Computed properties of Cs2KInCl4 (P2/m)

Cs2KInCl4 was modelled from Cs2KInBr4 (P2/m) by replacing Br by Cl.

We optimised the atoms and lattice with plane-wave r2SCAN in our DFT code, keeping the symmetry. We then ran the hybrid HSE06 (VASP) and the hybrid DSH+SOC (our DFT code) on the result. For comparison we relaxed it with PBEsol (our DFT code).

Computing times, on virtual CPUs of a shared AMD EPYC server
Method | k-points | One run
r2SCAN (our DFT code) | 3×5×3 | 40 s on 1 CPU
PBEsol (our DFT code) | 3×5×3 | 21 s on 1 CPU
revTPSS (VASP) | 3×5×3 | not given
HSE06 (VASP) | 2×3×2 | not given
DSH+SOC (our DFT code) | 2×3×2 | 4.4 min on 2 CPUs
One run is the wall time to compute the 8-atom cell from scratch, at fixed geometry with those k-points, plus any analysis of its bands, orbitals and charges, which differs between methods. One run of DSH+SOC (our DFT code) leaves out the run for its permittivity.

DSH is the doubly screened hybrid on PBE, with full exact exchange at short range, a share 1/ε∞ at long range, and a range that follows from the valence electrons' density. By the cell's electronic permittivity in r2SCAN, 1/ε∞ is 36.2%.

Property | Method and value
Band gap (eV) | r2SCAN gives 3.49, HSE06 gives 4.05, PBEsol gives 3.05, DSH+SOC gives 5.49
Formation energy (eV/atom) | r2SCAN gives −1.899, PBEsol gives −1.692
Volume per atom (Å³) | r2SCAN gives 37.05, PBEsol gives 35.50
Bulk modulus (GPa) | PBEsol gives 18
Harmonic-mean electron mass (m_e) | r2SCAN gives 0.679, PBEsol gives 0.627
Long-wavelength refractive index | r2SCAN gives 1.66, PBEsol gives 1.73
Shear modulus (GPa) | PBEsol gives 7
Debye temperature from elasticity (K) | PBEsol gives 150

In r2SCAN the gap is indirect; the valence edge is mainly Cl p and In s; the conduction edge is mainly In p. HLE16 in the program VASP disagrees on the harmonic-mean electron mass, giving 1.008 m_e.

At 0 K, r2SCAN finds a vibration that is very soft or unstable.

data_Cs2KInCl4
_symmetry_space_group_name_H-M 'P2/m'
_symmetry_Int_Tables_number 10
_cell_length_a 8.163
_cell_length_b 4.707
_cell_length_c 8.174
_cell_angle_alpha 90
_cell_angle_beta 109.32
_cell_angle_gamma 90
loop_
_atom_site_label
_atom_site_fract_x
_atom_site_fract_y
_atom_site_fract_z
K1 0.5 0.5 0
Cl1 0.7223 0 0.2378
Cl2 0.2761 0.5 0.2546
In1 0.5 0 0.5
Cs1 0 0 0
Cs2 0 0.5 0.5

Cs has 6 Cl at 3.44 to 3.48 Å; K has 6 Cl at 3.19 to 3.21 Å; In has 6 Cl at 3.23 to 3.24 Å.